Crystal record: IrCu2Ni (I4/mmm)

IrCu2Ni was modelled from IrCo2Ni (I4/mmm) by replacing Co by Cu.

How was it computed?
Structure relaxed by r2SCAN in the program VASP. Relaxed separately: PBEsol (VASP) and the machine-learned potential PET-OMat-S.

Computing times, on virtual CPUs of a shared AMD EPYC server
Method | k-points | One run
r2SCAN (VASP) | 15×15×15 | not given
PBEsol (VASP) | 15×15×15 | not given
PET-OMat-S | n/a | under 1 s on 1 CPU
PBEsol+DMFT (w2dynamics) | 18×18×18 | 8.9 min on 8 CPUs
One run is the wall time to compute the 4-atom cell from scratch, at fixed geometry with those k-points, plus any analysis of its bands, orbitals and charges, which differs between methods. DMFT's k-points and times are for primitive cells, which can have fewer atoms, and one run covers its bands and all the iterations of its loop.

r2SCAN tends to overstate a metal's moments. The Fermi velocity is from interpolated bands, which at times puts it 10 to 20% too low. The density of states is a broadened average over interpolated bands, and can be 20% or more from the value at the Fermi level itself. The spins were started parallel, and another order may lie lower. A review of the runs doubts the density of states from r2SCAN (VASP), as the average over energy may be far from the value at the Fermi level itself, and can even change the other way.

What does the calculation predict?
Formation energy (eV/atom): r2SCAN gives 0.159, PBEsol gives 0.171, PET-OMat-S gives 0.155
Spin moment per atom (μB): r2SCAN gives 0.34, PBEsol gives 0.19
Volume per atom (Å³): r2SCAN gives 12.10, PBEsol gives 11.91, PET-OMat-S gives 12.34
Bulk modulus (GPa): PET-OMat-S gives 192
Density of states at E_F (states/eV per atom): r2SCAN gives 1.31, PBEsol gives 1.56
Mean Fermi velocity (10⁵ m/s): r2SCAN gives 2.2, PBEsol gives 1.8

It has no band gap in r2SCAN, and the states at the Fermi level are mainly Ni d, Ir d and Cu d. RPA@PBEsol in the program VASP has no result, as its orbitals don't keep the cell's spin state. Dynamical mean-field theory (PBEsol+DMFT in w2dynamics; U = 8.5 eV and J = 0.93 eV on Ni d) describes the paramagnet at 600 K. Such results depend on U and J. The paramagnet is a Fermi liquid. It has a mass enhancement of 1.4 and no large unscreened d moment.

What is known of its stability?
At 0 K, PET-OMat-S finds no imaginary vibration in a supercell of 32 atoms. In r2SCAN it is unstable against its elements.

Where are the atoms?
The crystal is tetragonal (I4/mmm). Its primitive cell in extended XYZ format, in Å:
4
Lattice="-1.814 1.814 3.6771 1.814 -1.814 3.6771 1.814 1.814 -3.6771" pbc="T T T"
Cu 0 1.814 1.839
Cu 1.814 0 1.839
Ni 0 0 0
Ir 0 0 3.677